Cubic NaBiNb2O6 from first principles

NaBiNb2O6 was built from NaLaTi2O6 (Fm-3m; itself made from NaLaHf2O6 by substitution) by replacing La by Bi, then replacing Ti by Nb.

Structure relaxed by r2SCAN in the program VASP. Relaxed separately: the machine-learned potential SevenNet-l3i5.

Computing times, on virtual CPUs of a shared Intel Xeon server
Method | k-points | One run
r2SCAN (VASP) | 8×8×8 | 4.7 min on 1 CPU
LAK (VASP) | 8×8×8 | 8 min on 1 CPU
SevenNet-l3i5 | n/a | 1.1 s on 1 CPU
One run is the wall time to compute the 10-atom cell from scratch, at fixed geometry with those k-points, plus any analysis of its bands, orbitals and charges, which differs between methods.

A machine-learned potential finds that this structure, once disturbed, distorts and gains at least 36 meV per atom. The density of states is a broadened average over interpolated bands, and can be 20% or more from the value at the Fermi level itself.

Property | Method and value
Formation energy (eV/atom) | r2SCAN gives −2.301, SevenNet-l3i5 gives −2.004
Volume per atom (Å³) | r2SCAN gives 12.86, SevenNet-l3i5 gives 13.34
Bulk modulus (GPa) | SevenNet-l3i5 gives 167
Density of states at E_F (states/eV per atom) | r2SCAN gives 0.34

It has no band gap in r2SCAN, and the states at the Fermi level are mainly Nb d and Bi p.

At 0 K, SevenNet-l3i5 finds it unstable, with imaginary vibration at the zone centre (down to 144i cm⁻¹).

The crystal is cubic (Fm-3m). Its primitive cell in extended XYZ format, in Å:
10
Lattice="0 4.0062 4.0062 4.0062 0 4.0062 4.0062 4.0062 0" pbc="T T T"
O 2.003 2.003 4.006
O 2.003 2.003 0
O 4.006 2.003 2.003
O 0 2.003 2.003
O 2.003 4.006 2.003
O 2.003 0 2.003
Na 4.006 4.006 4.006
Nb 2.003 2.003 2.003
Nb 6.009 6.009 6.009
Bi 0 0 0